Relaxed structures: TiSe2

A second layer was laid on a sheet of TiSe2, in different stackings. The atoms and the in-plane lattice relaxed, and the threefold axis kept the layers from sliding.

A sheet of TiSe2, relaxed in PBE+D3(BJ) (VASP):
3
Lattice="3.4794 0 0 -1.7397 3.0132 0 0 0 16.1092" pbc="T T F"
Se 1.74 1.004 6.486
Ti 0 0 8.055
Se 0 2.009 9.623

A sheet of TiSe2, two layers, parallel, Se over Ti, relaxed in PBE+D3(BJ) (VASP):
6
Lattice="3.4751 0 0 -1.7376 3.0096 0 0 0 22.2748" pbc="T T F"
Se 0 2.006 6.479
Ti 1.738 1.003 8.052
Se 0 0 9.614
Se 1.738 1.003 12.661
Ti 0 0 14.223
Se 0 2.006 15.796

A sheet of TiSe2, two layers, parallel, Se over a deeper Se, relaxed in PBE+D3(BJ) (VASP):
6
Lattice="3.4771 0 0 -1.7385 3.0112 0 0 0 22.2748" pbc="T T F"
Se 0 2.007 6.6
Ti 1.739 1.004 8.174
Se 0 0 9.73
Se 0 2.007 12.545
Ti 1.739 1.004 14.1
Se 0 0 15.675

A sheet of TiSe2, two layers, turned 180°, Se over Se, relaxed in PBE+D3(BJ) (VASP):
6
Lattice="3.478 0 0 -1.739 3.012 0 0 0 22.9748" pbc="T T F"
Se 0 2.008 6.651
Ti 1.739 1.004 8.226
Se 0 0 9.781
Se 0 0 13.194
Ti 1.739 1.004 14.749
Se 0 2.008 16.324

A sheet of TiSe2, two layers, turned 180°, Se over Ti, relaxed in PBE+D3(BJ) (VASP):
6
Lattice="3.4752 0 0 -1.7376 3.0096 0 0 0 22.2748" pbc="T T F"
Se 0 2.006 6.526
Ti 1.738 1.003 8.097
Se 0 0 9.662
Se 1.738 1.003 12.615
Ti 0 2.006 14.174
Se 0 0 15.75
